Relaxed structures: Sr2MgRh4As3

In Sr2MgRh4As3, one Rh atom in 12 (site 2 of 3) was replaced by Ru, Ag or Au. All runs used one cell of 30 atoms, in which the atoms and the lattice relaxed.

Sr2MgRh4As3 (C222), relaxed in r2SCAN:
{"group": "C222", "cell": {"a": 5.95, "b": 5.952, "c": 10.575}, "sites": [["As", "2b", 0, 0.5, 0], ["As", "4k", 0.25, 0.25, 0.6303], ["Mg", "2a", 0, 0, 0], ["Rh", "2c", 0, 0.5, 0.5], ["Rh", "2d", 0, 0, 0.5], ["Rh", "4k", 0.25, 0.25, 0.8601], ["Sr", "4k", 0.25, 0.25, 0.251]]}

Sr2MgRh4As3 (C222), relaxed in PBEsol:
{"group": "C222", "cell": {"a": 5.902, "b": 5.903, "c": 10.524}, "sites": [["As", "2b", 0, 0.5, 0], ["As", "4k", 0.25, 0.25, 0.6304], ["Mg", "2a", 0, 0, 0], ["Rh", "2c", 0, 0.5, 0.5], ["Rh", "2d", 0, 0, 0.5], ["Rh", "4k", 0.25, 0.25, 0.8602], ["Sr", "4k", 0.25, 0.25, 0.2509]]}

Ru substituting for Rh (site 2 of 3) in Sr2MgRh4As3 (C222), 1 in 12, relaxed in r2SCAN:
{"group": "C222", "cell": {"a": 5.942, "b": 17.828, "c": 10.601}, "sites": [["As", "2b", 0, 0.5, 0], ["As", "4g", 0, 0.1668, 0], ["As", "4k", 0.25, 0.25, 0.3714], ["As", "8l", 0.2461, 0.0817, 0.6285], ["Mg", "2a", 0, 0, 0], ["Mg", "4g", 0, 0.3329, 0], ["Rh", "2c", 0, 0.5, 0.5], ["Rh", "4h", 0, 0.1666, 0.5], ["Rh", "4h", 0, 0.3336, 0.5], ["Rh", "4k", 0.25, 0.25, 0.1411], ["Rh", "8l", 0.2497, 0.0834, 0.8604], ["Ru", "2d", 0, 0, 0.5], ["Sr", "4k", 0.25, 0.25, 0.7474], ["Sr", "8l", 0.2481, 0.4164, 0.25]]}

Ru substituting for Rh (site 2 of 3) in Sr2MgRh4As3 (C222), 1 in 12, relaxed in PBEsol:
{"group": "C222", "cell": {"a": 5.899, "b": 17.695, "c": 10.537}, "sites": [["As", "2b", 0, 0.5, 0], ["As", "4g", 0, 0.1667, 0], ["As", "4k", 0.25, 0.25, 0.371], ["As", "8l", 0.2466, 0.0819, 0.6288], ["Mg", "2a", 0, 0, 0], ["Mg", "4g", 0, 0.333, 0], ["Rh", "2c", 0, 0.5, 0.5], ["Rh", "4h", 0, 0.1667, 0.5], ["Rh", "4h", 0, 0.3336, 0.5], ["Rh", "4k", 0.25, 0.25, 0.1408], ["Rh", "8l", 0.2499, 0.0834, 0.8603], ["Ru", "2d", 0, 0, 0.5], ["Sr", "4k", 0.25, 0.25, 0.7477], ["Sr", "8l", 0.2485, 0.4165, 0.2501]]}

Ag substituting for Rh (site 2 of 3) in Sr2MgRh4As3 (C222), 1 in 12, relaxed in r2SCAN:
{"group": "C222", "cell": {"a": 6.005, "b": 18.004, "c": 10.545}, "sites": [["Ag", "2d", 0, 0, 0.5], ["As", "2b", 0, 0.5, 0], ["As", "4g", 0, 0.1676, 0], ["As", "4k", 0.25, 0.25, 0.3711], ["As", "8l", 0.2358, 0.4136, 0.6376], ["Mg", "2a", 0, 0, 0], ["Mg", "4g", 0, 0.3306, 0], ["Rh", "2c", 0, 0.5, 0.5], ["Rh", "4h", 0, 0.1691, 0.5], ["Rh", "4h", 0, 0.3348, 0.5], ["Rh", "4k", 0.25, 0.25, 0.1398], ["Rh", "8l", 0.2462, 0.4162, 0.8677], ["Sr", "4k", 0.25, 0.25, 0.7477], ["Sr", "8l", 0.2444, 0.0841, 0.2507]]}

Ag substituting for Rh (site 2 of 3) in Sr2MgRh4As3 (C222), 1 in 12, relaxed in PBEsol:
{"group": "C222", "cell": {"a": 5.953, "b": 17.848, "c": 10.494}, "sites": [["Ag", "2d", 0, 0, 0.5], ["As", "2b", 0, 0.5, 0], ["As", "4g", 0, 0.1673, 0], ["As", "4k", 0.25, 0.25, 0.3701], ["As", "8l", 0.2373, 0.4135, 0.6365], ["Mg", "2a", 0, 0, 0], ["Mg", "4g", 0, 0.3315, 0], ["Rh", "2c", 0, 0.5, 0.5], ["Rh", "4h", 0, 0.1687, 0.5], ["Rh", "4h", 0, 0.3342, 0.5], ["Rh", "4k", 0.25, 0.25, 0.1391], ["Rh", "8l", 0.2471, 0.4163, 0.8661], ["Sr", "4k", 0.25, 0.25, 0.7487], ["Sr", "8l", 0.2452, 0.0839, 0.2507]]}

Au substituting for Rh (site 2 of 3) in Sr2MgRh4As3 (C222), 1 in 12, relaxed in r2SCAN:
{"group": "C222", "cell": {"a": 6.015, "b": 17.919, "c": 10.561}, "sites": [["As", "2b", 0, 0.5, 0], ["As", "4g", 0, 0.1675, 0], ["As", "4k", 0.25, 0.25, 0.3701], ["As", "8l", 0.2345, 0.4135, 0.6377], ["Au", "2d", 0, 0, 0.5], ["Mg", "2a", 0, 0, 0], ["Mg", "4g", 0, 0.3311, 0], ["Rh", "2c", 0, 0.5, 0.5], ["Rh", "4h", 0, 0.1678, 0.5], ["Rh", "4h", 0, 0.3336, 0.5], ["Rh", "4k", 0.25, 0.25, 0.1399], ["Rh", "8l", 0.2469, 0.4162, 0.8665], ["Sr", "4k", 0.25, 0.25, 0.7484], ["Sr", "8l", 0.2438, 0.0836, 0.251]]}

Au substituting for Rh (site 2 of 3) in Sr2MgRh4As3 (C222), 1 in 12, relaxed in PBEsol:
{"group": "C222", "cell": {"a": 5.963, "b": 17.801, "c": 10.493}, "sites": [["As", "2b", 0, 0.5, 0], ["As", "4g", 0, 0.1673, 0], ["As", "4k", 0.25, 0.25, 0.3694], ["As", "8l", 0.2357, 0.4133, 0.637], ["Au", "2d", 0, 0, 0.5], ["Mg", "2a", 0, 0, 0], ["Mg", "4g", 0, 0.3316, 0], ["Rh", "2c", 0, 0.5, 0.5], ["Rh", "4h", 0, 0.1677, 0.5], ["Rh", "4h", 0, 0.3333, 0.5], ["Rh", "4k", 0.25, 0.25, 0.1393], ["Rh", "8l", 0.2475, 0.4163, 0.8657], ["Sr", "4k", 0.25, 0.25, 0.7492], ["Sr", "8l", 0.2445, 0.0836, 0.2509]]}
